Relaxed structures: VGe2As

Sheets with different numbers of (0001) layers were taken from layered VGe2As, stacked as in the bulk. Indices refer to the conventional cell of the ordered crystal (R3m). Each sheet stands free in vacuum, and its atoms and in-plane lattice relaxed.

VGe2As (R3m), relaxed in LDA (CP2K):
{"group": "R3m", "cell": {"a": 3.495, "c": 19.595}, "sites": [["As", "3a", 0, 0, 0.0895], ["Ge", "3a", 0, 0, 0.5326], ["Ge", "3a", 0, 0, 0.9418], ["V", "3a", 0, 0, 0.6862]]}

A sheet of VGe2As (R3m), 1 layer, unstable to distortion according to a learned potential, relaxed in rev-vdW-DF2 (VASP):
4
Lattice="3.6637 0 0 -1.8318 3.1728 0 0 0 17.3985" pbc="T T F"
Ge 0 2.115 6.612
Ge 1.832 1.058 8.037
V 0 2.115 9.557
As 1.832 1.058 10.766

A sheet of VGe2As (R3m), 1 layer, unstable to distortion according to a learned potential, relaxed in LDA (CP2K):
4
Lattice="3.6071 0 0 -1.8036 3.1239 0 0 0 17.3985" pbc="T T F"
Ge 0 2.083 6.67
Ge 1.804 1.041 8.044
V 0 2.083 9.537
As 1.804 1.041 10.72

A sheet of VGe2As (R3m), 2 layers, relaxed in rev-vdW-DF2 (VASP):
8
Lattice="3.6328 0 0 -1.8164 3.1461 0 0 0 24.1277" pbc="T T F"
Ge 0 2.097 6.603
Ge 1.816 1.049 8.047
V 0 2.097 9.565
As 1.816 1.049 10.85
Ge 0 0 13.261
Ge 0 2.097 14.742
V 0 0 16.283
As 0 2.097 17.509

A sheet of VGe2As (R3m), 2 layers, relaxed in LDA (CP2K):
8
Lattice="3.5694 0 0 -1.7847 3.0912 0 0 0 24.1277" pbc="T T F"
Ge 0 2.061 6.774
Ge 1.785 1.03 8.172
V 0 2.061 9.659
As 1.785 1.03 10.956
Ge 0 0 13.189
Ge 0 2.061 14.63
V 0 0 16.14
As 0 2.061 17.339

A sheet of VGe2As (R3m), 3 layers, relaxed in rev-vdW-DF2 (VASP):
12
Lattice="3.6139 0 0 -1.807 3.1297 0 0 0 30.8568" pbc="T T F"
Ge 0 2.086 6.581
Ge 1.807 1.043 8.039
V 0 2.086 9.56
As 1.807 1.043 10.858
Ge 0 0 13.266
Ge 0 2.086 14.752
V 0 0 16.295
As 0 2.086 17.609
Ge 1.807 1.043 19.967
Ge 0 0 21.468
V 1.807 1.043 23.015
As 0 0 24.256

A sheet of VGe2As (R3m), 3 layers, relaxed in LDA (CP2K):
12
Lattice="3.5417 0 0 -1.7708 3.0672 0 0 0 30.8568" pbc="T T F"
Ge 0 2.045 6.853
Ge 1.771 1.022 8.269
V 0 2.045 9.761
As 1.771 1.022 11.074
Ge 0 0 13.309
Ge 0 2.045 14.755
V 0 0 16.265
As 0 2.045 17.601
Ge 1.771 1.022 19.778
Ge 0 0 21.245
V 1.771 1.022 22.765
As 0 0 23.989
